Relaxed structures: Ti2IrCo2Al

Biaxial strain was applied to Ti2IrCo2Al in the (100) plane. Positive strain is tensile. Indices refer to the conventional cell of the ordered crystal (Amm2). The atoms and the rest of the lattice relaxed, so that the only stress is the imposed one.

Ti2IrCo2Al (Amm2), -0.75% biaxial strain in the (100) plane, relaxed in PBEsol (VASP):
{"group": "Amm2", "cell": {"a": 3.893, "b": 3.734, "c": 10.758}, "sites": [["Al", "2b", 0.5, 0, 0.3359], ["Co", "2a", 0, 0, 0.4956], ["Co", "2b", 0.5, 0, 0.667], ["Ir", "2b", 0.5, 0, 0.0053], ["Ti", "2a", 0, 0, 0.1516], ["Ti", "2a", 0, 0, 0.8447]]}

Ti2IrCo2Al (Amm2), +0.75% biaxial strain in the (100) plane, relaxed in PBEsol (VASP):
{"group": "Amm2", "cell": {"a": 3.827, "b": 3.791, "c": 10.921}, "sites": [["Al", "2b", 0.5, 0, 0.3375], ["Co", "2a", 0, 0, 0.4951], ["Co", "2b", 0.5, 0, 0.6659], ["Ir", "2b", 0.5, 0, 0.0051], ["Ti", "2a", 0, 0, 0.1517], ["Ti", "2a", 0, 0, 0.8447]]}

Ti2IrCo2Al (Amm2), +1.5% biaxial strain in the (100) plane, relaxed in PBEsol (VASP):
{"group": "Amm2", "cell": {"a": 3.795, "b": 3.819, "c": 11.002}, "sites": [["Al", "2b", 0.5, 0, 0.6616], ["Co", "2a", 0, 0, 0.505], ["Co", "2b", 0.5, 0, 0.3346], ["Ir", "2b", 0.5, 0, 0.9951], ["Ti", "2a", 0, 0, 0.1555], ["Ti", "2a", 0, 0, 0.8482]]}

Ti2IrCo2Al (Amm2), +1.5% biaxial strain in the (100) plane, other dimensions held, relaxed in PBEsol (VASP):
{"group": "Amm2", "cell": {"a": 3.86, "b": 3.819, "c": 11.002}, "sites": [["Al", "2b", 0.5, 0, 0.3379], ["Co", "2a", 0, 0, 0.4947], ["Co", "2b", 0.5, 0, 0.6654], ["Ir", "2b", 0.5, 0, 0.0053], ["Ti", "2a", 0, 0, 0.151], ["Ti", "2a", 0, 0, 0.8457]]}
